Crystal record: Li4La3SbO8 (I4mm)

Li4La3SbO8 was modelled from LiBiO2 (P4/nmm) by replacing Bi by Y, then replacing Y by La, then replacing 25% of the La by Sb in an ordered pattern.

We optimised the atoms and lattice with plane-wave HSE06 in VASP, keeping the symmetry. For comparison we relaxed it with r2SCAN (VASP) and the machine-learned potential SevenNet-0.

Computing times, on virtual CPUs of a shared Intel Xeon server
Method | k-points | One run
HSE06 (VASP) | 3×3×3 | 9.5 min on 16 CPUs
r2SCAN (VASP) | 5×5×5 | 5.9 min on 2 CPUs
TASK (VASP) | 5×5×5 | 15 min on 1 CPU
SevenNet-0 | n/a | under 1 s on 1 CPU
One run is the wall time to compute the 16-atom cell from scratch, at fixed geometry with those k-points, plus any analysis of its bands, orbitals and charges, which differs between methods. Semilocal runs correct the energies, forces and stresses of HSE06 (VASP) for a coarse k-mesh, and a single run's time leaves them out.

A machine-learned potential finds that this structure, once disturbed, distorts and gains at least 60 meV per atom. Spin-orbit coupling is left out of the properties listed below, though the crystal holds Sb. The HSE06 k-mesh is coarse, which can put its gap about 0.05 eV off.

data_Li4La3SbO8
_symmetry_space_group_name_H-M 'I4mm'
_symmetry_Int_Tables_number 107
_cell_length_a 4.943
_cell_length_b 4.943
_cell_length_c 18.461
_cell_angle_alpha 90
_cell_angle_beta 90
_cell_angle_gamma 90
loop_
_atom_site_label
_atom_site_fract_x
_atom_site_fract_y
_atom_site_fract_z
Li1 0.2448 0.2448 0.2504
O1 0 0 0.8086
O2 0 0 0.2969
O3 0 0.5 0.2012
O4 0 0 0.0707
O5 0 0 0.5591
O6 0 0.5 0.4324
Sb1 0 0 0.9128
La1 0 0 0.4123
La2 0 0.5 0.0854

At 0 K, SevenNet-0 finds it unstable, with imaginary vibration at the zone centre (down to 384i cm⁻¹).

Property | HSE06 | r2SCAN | SevenNet-0
Band gap (eV) | 1.27 | 0.88 | n/a
Formation energy (eV/atom) | −2.482 | −2.635 | −2.441
Volume per atom (Å³) | 14.09 | 14.12 | 14.31
Harmonic-mean electron mass (m_e) | 0.605 | 0.658 | n/a

In HSE06 the gap is indirect; the conduction edge is mainly La d. Local-orbital PBEsol in the program SIESTA disagrees on the band gap, giving 0.48 eV. TASK in the program VASP disagrees on the band gap, giving 1.64 eV. mBJ in the program VASP has no result, as it failed a test of convergence.